Relaxed structures: RuCoNiSi6

In RuCoNiSi6, every Ru atom was replaced by Mo, Ir or Pt. Each began in the structure of RuCoNiSi6, and the atoms and the lattice relaxed within its symmetry.

IrCoNiSi6 (Imm2), relaxed in PBE (VASP):
{"group": "Imm2", "cell": {"a": 3.87, "b": 5.56, "c": 11.629}, "sites": [["Co", "2a", 0, 0, 0.9975], ["Ir", "2a", 0, 0, 0.6672], ["Ni", "2a", 0, 0, 0.3356], ["Si", "4d", 0, 0.229, 0.164], ["Si", "4d", 0, 0.2572, 0.8402], ["Si", "4d", 0, 0.2643, 0.4956]]}

PtCoNiSi6 (Imm2), relaxed in PBE (VASP):
{"group": "Imm2", "cell": {"a": 3.886, "b": 5.603, "c": 11.655}, "sites": [["Co", "2a", 0, 0, 0.9979], ["Ni", "2a", 0, 0, 0.3352], ["Pt", "2a", 0, 0, 0.6672], ["Si", "4d", 0, 0.2262, 0.1644], ["Si", "4d", 0, 0.259, 0.842], ["Si", "4d", 0, 0.2657, 0.4936]]}
